Crystal record: TaV3Cu2 (C2/m)

TaV3Cu2 was built from V2Cu (Fmmm) by replacing 25% of the V by Ta in an ordered pattern, then rearranging the Ta and V atoms into a pattern of space group C2/m.

The geometry is from r2SCAN (VASP, 500 eV cutoff) under symmetry constraints. Values from PBEsol (VASP) and the machine-learned potential PET-OMAD-S follow a separate relaxation.

Computing times, on virtual CPUs of a shared Intel Xeon server
Method | k-points | One run
r2SCAN (VASP) | 6×6×5 | not given
r2SCAN (GPAW) | 6×6×5 | 16 min on 8 CPUs
PBEsol (VASP) | 6×6×5 | not given
PET-OMAD-S | n/a | under 1 s on 1 CPU
One run is the wall time to compute the 12-atom cell from scratch, at fixed geometry with those k-points, plus any analysis of its bands, orbitals and charges, which differs between methods.

The density of states is a broadened average over interpolated bands, and can be 20% or more from the value at the Fermi level itself. The k-mesh alone can make changes of about 3% in the density of states, so its trend here is hardly resolved.

The crystal is monoclinic (C2/m). Its primitive cell in POSCAR format:
TaV3Cu2
1.0
1.0429 -5.0417 -0.003
-5.1484 0.0074 0.003
-1.5441 1.2592 -6.2688
Ta V Cu
2 6 4
Direct
0.3263 0.1737 0.3089
0.168 0.332 0.6686
0.8341 0.6659 0.3309
0.3347 0.6731 0.3207
0.8269 0.1653 0.3207
0.6675 0.3403 0.6568
0.1597 0.8325 0.6568
0.6603 0.8397 0.6466
0.9729 0.9785 0.9888
0.5215 0.5271 0.9888
0.0006 0.4994 0.9901
0.4938 0.0062 0.9875

Method | Formation energy (eV/atom) | Volume per atom (Å³) | Bulk modulus (GPa) | Density of states within 0.4 eV of E_F (states/eV per atom)
r2SCAN | 0.057 | 13.56 | n/a | 0.86
PBEsol | 0.055 | 13.27 | n/a | 0.89
PET-OMAD-S | 0.066 | 13.22 | 170 | n/a

It has no band gap in r2SCAN, and the states at the Fermi level are mainly V d.

At 0 K, PET-OMAD-S finds no imaginary vibration in a supercell of 48 atoms. In r2SCAN it is unstable against its elements.